Triclinic Zn4Cd6SeSTe8 from first principles

Zn4Cd6SeSTe8 was modelled from Pb2Cd3SeTe4 (Cm; itself made from CdTe by substitution) by replacing Pb by Zn, then replacing 50% of the Se by S in an ordered pattern.

Structure relaxed by PBEsol in the program VASP. Also run on that structure: the hybrid HSE06 (VASP).

Computing times, on virtual CPUs of a shared Intel Xeon server
Method | k-points | One run
PBEsol (VASP) | 3×3×2 | 7.9 min on 2 CPUs
mBEEF (VASP) | 3×3×2 | 7.8 min on 8 CPUs
r2SCAN (VASP) | 3×3×2 | 5.6 min on 8 CPUs
HSE06 (VASP) | 2×2×1 | 2.4 min on 16 CPUs
PBE0 (VASP) | 2×2×1 | 3 min on 16 CPUs
One run is the wall time to compute the 20-atom cell from scratch, at fixed geometry with those k-points, plus any analysis of its bands, orbitals and charges, which differs between methods.

Spin-orbit coupling is left out of the properties listed below, though the crystal holds Te. The formation energy's elemental references include the S8 molecule.

Property | PBEsol | HSE06
Band gap (eV) | 0.71 | 1.74
Formation energy (eV/atom) | −0.422 | n/a
Volume per atom (Å³) | 29.94 | n/a

In PBEsol the gap is direct in this ordered cell; the valence edge is mainly Te p; the conduction edge is mainly Cd s, Te s and Zn s. The machine-learned potential PET-MAD-S 1.6 disagrees on the formation energy, giving −0.624 eV/atom. PBE0 typically makes a semiconductor's gap 0.5 eV too wide. The hybrid PBE0 in the program VASP disagrees on the band gap, giving 2.29 eV.

At 0 K, the machine-learned potential PET-MAD-S 1.6 finds no imaginary vibration in a supercell of 80 atoms.

The crystal is triclinic, P1 (No. 1), with a = 7.589 Å, b = 8.783 Å, c = 9.843 Å, α = 102.9°, β = 97.4°, γ = 106.8°. Its sites are S (0.539, 0.973, 0.354); Se (0.540, 0.473, 0.354); Cd (0.792, 0.093, 0.583), (0.801, 0.599, 0.591), (0.599, 0.712, 0.220), (0.596, 0.197, 0.220), (0.390, 0.297, 0.797), (0.389, 0.795, 0.795); Te (0.157, 0.169, 0.525), (0.159, 0.673, 0.524), (0.959, 0.779, 0.153), (0.956, 0.276, 0.153), (0.760, 0.881, 0.759), (0.760, 0.378, 0.758), (0.335, 0.073, 0.960), (0.334, 0.574, 0.962); Zn (0.994, 0.001, 0.007), (0.992, 0.499, 0.008), (0.230, 0.905, 0.387), (0.218, 0.401, 0.390).